Ag2VSiO5 (P4/nmm)

The starting structure is that of Li2TiSiO5 (P4/nmm), with Ti replaced by V, and Li replaced by Ag.

Method
VASP relaxed the atoms and the lattice in PBE+U, with PBE PAW potentials (O, Si, V_pv, Ag), a 520 eV cutoff, Gaussian smearing of 0.05 eV, U = 3.25 eV on V d and 4×4×4 k-points along the computed cell's own vectors. r2SCAN was run once at that geometry, with no U, from the same starting spins. The spins are collinear and spin–orbit coupling is left out, so no moment has an orbital part. An atom's moment is the part within a sphere round it, so the atoms' moments needn't add up to the cell's. In a test, such moments on V to Ni lay typically 0.2 to 0.4 μB from measured ordered moments. In a test, a search of spin orders like the one below ended with antiparallel spins for three in four known antiferromagnets, and with parallel ones for seven in eight ferromagnets.

Computing times, on virtual CPUs of a shared server
Method | k-points | Work | Runs | Total CPU time
PBE+U (VASP) | 4×4×4 | 1 cell of 18 atoms, relaxed | 3 | 25 min
r2SCAN (VASP) | 4×4×4 | 1 cell of 18 atoms, fixed geometry | 1 | 31 min
A total includes any relaxation, mostly from another method's geometry, and further runs for band edges, spin states, other properties or references, whose cells and meshes can differ.

The PBE+U formation energy is against the pure elements, each relaxed by the same method but with no U on V. It includes the fitted corrections of Wang et al. (2021) that the Materials Project uses: −0.687 eV for each O and −1.700 eV for each V. In a test on known compounds, such values lay typically 0.05 eV per atom from measured enthalpies, and over 0.18 in one case of ten. It doesn't show whether the crystal is stable against other compounds.

Results
Property | Method and value
Net spin moment of the 18-atom cell | PBE+U gives 2.00 μB, r2SCAN gives 2.00 μB
Formation energy | PBE+U gives −1.970 eV/atom
Volume | PBE+U gives 13.05 Å³ per atom

In PBE+U the state given has parallel spins, and a gap at the computed k-points. Its spins started with sizes of 3 μB on V. The crystal was first relaxed from a start with parallel spins, and one other pattern of signs was then tried at that geometry. The first state is the one given. The other had antiparallel spins that cancel, and lay 1 meV per atom of V above it. So small a difference leaves the true order open. The relaxation kept the symmetry of the atoms and their starting spins. Any distortions of under 0.02 Å were then averaged out.

Structure
The crystal is tetragonal, P4/nmm (No. 129, origin choice 1), with a = 6.523 Å, c = 5.520 Å. These and the sites are of the conventional cell, and the computed one has 18 atoms.

Element | Site | Position | Spin moment in PBE+U (μB) | Spin moment in r2SCAN (μB)
O | 2c | 1/2, 0, 0.2396 | −0.10 | −0.12
O | 8i | 0, 0.2068, 0.1726 | 0.00 | 0.00
Si | 2a | 0, 0, 0 | 0.00 | 0.00
V | 2c | 0, 1/2, 0.0632 | 1.06 | 1.04
Ag | 4e | 1/4, 1/4, 1/2 | 0.00 | 0.00